Relaxed structures: Sn3Ge2

In Sn3Ge2, one Sn atom in 18 (site 6 of 6) was replaced by In or Sb. All runs used one cell of 30 atoms, in which the atoms and the lattice relaxed.

Sn3Ge2 (Cm), relaxed in r2SCAN:
{"group": "Cm", "cell": {"a": 10.923, "b": 5.491, "c": 8.376, "beta": 106.93}, "sites": [["Ge", "2a", 0.1224, 0.5, 0.3959], ["Ge", "2a", 0.1417, 0, 0.345], ["Ge", "2a", 0.2429, 0.5, 0.727], ["Ge", "2a", 0.2885, 0.5, 0.2122], ["Sn", "2a", 0.0696, 0.5, 0.9392], ["Sn", "2a", 0.2057, 0, 0.8157], ["Sn", "2a", 0.3579, 0, 0.1794], ["Sn", "2a", 0.3806, 0, 0.5924], ["Sn", "2a", 0.4617, 0.5, 0.5352], ["Sn", "2a", 0.4791, 0.5, 0.008]]}

In substituting for Sn (site 6 of 6) in Sn3Ge2 (Cm), 1 in 18, relaxed in r2SCAN:
30
Lattice="2.3572 0 -8.0308 5.4619 -8.2251 -0.0299 -5.4619 -8.2251 0.0299" pbc="T T T"
In 1.442 -8.225 -7.551
Sn 1.451 -13.711 -7.537
Sn 1.451 -2.739 -7.537
Sn 5.147 -8.225 -6.556
Sn -0.288 -10.922 -6.546
Sn -0.288 -5.528 -6.546
Ge 4.508 -10.988 -5.854
Ge 4.508 -5.462 -5.854
Ge -1.03 -8.225 -5.75
Sn 2.72 -13.689 -4.778
Sn 2.706 -8.225 -4.79
Sn 2.72 -2.761 -4.778
Sn 1.679 -10.96 -4.294
Sn -3.74 -8.225 -4.279
Sn 1.679 -5.49 -4.294
Ge -0.394 -13.719 -3.183
Ge -0.394 -2.731 -3.183
Ge -0.395 -8.225 -3.139
Ge 4.679 -8.225 -2.799
Ge -0.75 -10.967 -2.75
Ge -0.75 -5.483 -2.75
Ge 2.834 -10.971 -1.728
Ge -2.657 -8.225 -1.704
Ge 2.834 -5.479 -1.728
Sn 1.958 -13.703 -1.447
Sn 1.975 -8.225 -1.441
Sn 1.958 -2.747 -1.447
Sn 0.252 -10.979 -0.064
Sn -5.212 -8.225 -0.053
Sn 0.252 -5.471 -0.064

In substituting for Sn (site 6 of 6) in Sn3Ge2 (Cm), 1 in 18, relaxed in PBEsol:
30
Lattice="2.2704 0 -8.0564 5.3986 -8.0766 0.0105 -5.3986 -8.0766 -0.0105" pbc="T T T"
Sn 1.335 -13.466 -7.533
In 1.329 -8.077 -7.537
Sn 1.335 -2.687 -7.533
Sn -0.279 -10.741 -6.626
Sn 5.114 -8.077 -6.602
Sn -0.279 -5.413 -6.626
Ge 4.312 -10.784 -5.81
Ge -1.123 -8.077 -5.773
Ge 4.312 -5.369 -5.81
Sn 2.67 -13.445 -4.804
Sn 2.675 -8.077 -4.821
Sn 2.67 -2.708 -4.804
Sn 1.553 -10.757 -4.261
Sn -3.813 -8.077 -4.272
Sn 1.553 -5.396 -4.261
Ge -0.31 -13.47 -3.277
Ge -0.31 -8.077 -3.251
Ge -0.31 -2.684 -3.277
Ge -0.859 -10.775 -2.698
Ge 4.521 -8.077 -2.703
Ge -0.859 -5.378 -2.698
Ge 2.877 -10.77 -1.772
Ge -2.53 -8.077 -1.778
Ge 2.877 -5.383 -1.772
Sn 1.874 -13.455 -1.409
Sn 1.876 -8.077 -1.399
Sn 1.874 -2.698 -1.409
Sn 0.318 -10.775 -0.092
Sn -5.07 -8.077 -0.11
Sn 0.318 -5.378 -0.092

Sb substituting for Sn (site 6 of 6) in Sn3Ge2 (Cm), 1 in 18, relaxed in r2SCAN:
30
Lattice="2.3612 0 -8.0446 5.4517 -8.2495 -0.0355 -5.4517 -8.2495 0.0355" pbc="T T T"
Sn 1.448 -13.767 -7.549
Sb 1.477 -8.249 -7.549
Sn 1.448 -2.732 -7.549
Sn 5.142 -8.249 -6.594
Sn -0.343 -11.029 -6.533
Sn -0.343 -5.47 -6.533
Ge 4.497 -10.991 -5.851
Ge -0.917 -8.249 -5.86
Ge 4.497 -5.508 -5.851
Sn 2.672 -13.745 -4.754
Sn 2.712 -8.249 -4.76
Sn 2.672 -2.754 -4.754
Sn 1.674 -10.992 -4.312
Sn -3.775 -8.249 -4.304
Sn 1.674 -5.507 -4.312
Ge -0.386 -13.749 -3.169
Ge -0.384 -8.249 -3.199
Ge -0.386 -2.75 -3.169
Ge -0.743 -10.989 -2.764
Ge 4.764 -8.249 -2.802
Ge -0.743 -5.51 -2.764
Ge 2.805 -11.002 -1.727
Ge -2.635 -8.249 -1.692
Ge 2.805 -5.497 -1.727
Sn 2.011 -8.249 -1.471
Sn 1.982 -13.749 -1.439
Sn 1.982 -2.75 -1.439
Sn 0.25 -11.01 -0.071
Sn 0.25 -5.489 -0.071
Sn -5.188 -8.249 -0.047

Sb substituting for Sn (site 6 of 6) in Sn3Ge2 (Cm), 1 in 18, relaxed in PBEsol:
30
Lattice="2.2824 0 -8.0331 5.381 -8.1581 -0.0028 -5.381 -8.1581 0.0028" pbc="T T T"
Sn 1.377 -13.604 -7.528
Sb 1.391 -8.158 -7.521
Sn 1.377 -2.712 -7.528
Sn -0.339 -10.902 -6.574
Sn 5.069 -8.158 -6.603
Sn -0.339 -5.414 -6.574
Ge 4.349 -10.867 -5.8
Ge -1.008 -8.158 -5.826
Ge 4.349 -5.449 -5.8
Sn 2.621 -13.59 -4.751
Sn 2.664 -8.158 -4.76
Sn 2.621 -2.726 -4.751
Sn 1.589 -10.867 -4.291
Sn -3.787 -8.158 -4.319
Sn 1.589 -5.45 -4.291
Ge -0.334 -13.593 -3.222
Ge -0.339 -8.158 -3.242
Ge -0.334 -2.723 -3.222
Ge -0.804 -10.877 -2.714
Ge 4.629 -8.158 -2.72
Ge -0.804 -5.439 -2.714
Ge 2.812 -10.885 -1.743
Ge -2.564 -8.158 -1.74
Ge 2.812 -5.431 -1.743
Sn 1.899 -13.6 -1.414
Sn 1.928 -8.158 -1.449
Sn 1.899 -2.716 -1.414
Sn 0.295 -10.876 -0.069
Sn -5.08 -8.158 -0.077
Sn 0.295 -5.44 -0.069
